Relaxed structures: Cu2ZnSnO4

In Cu2ZnSnO4, every O atom was replaced by S or Se. Each began in the structure of Cu2ZnSnO4, and the atoms and the lattice relaxed within its symmetry.

Cu2ZnSnS4 (P4mm), unstable to distortion according to a learned potential, relaxed in rev-vdW-DF2 (VASP):
{"group": "P4mm", "cell": {"a": 4.658, "c": 7.61}, "sites": [["Cu", "1a", 0, 0, 0.5534], ["Cu", "1b", 0.5, 0.5, 0.9674], ["S", "2c", 0, 0.5, 0.0069], ["S", "2c", 0, 0.5, 0.5226], ["Sn", "1b", 0.5, 0.5, 0.3473], ["Zn", "1a", 0, 0, 0.0728]]}

Cu2ZnSnSe4 (P4mm), unstable to distortion according to a learned potential, relaxed in rev-vdW-DF2 (VASP):
{"group": "P4mm", "cell": {"a": 4.886, "c": 7.849}, "sites": [["Cu", "1a", 0, 0, 0.5613], ["Cu", "1b", 0.5, 0.5, 0.9587], ["Se", "2c", 0, 0.5, 0.004], ["Se", "2c", 0, 0.5, 0.524], ["Sn", "1b", 0.5, 0.5, 0.3369], ["Zn", "1a", 0, 0, 0.0873]]}
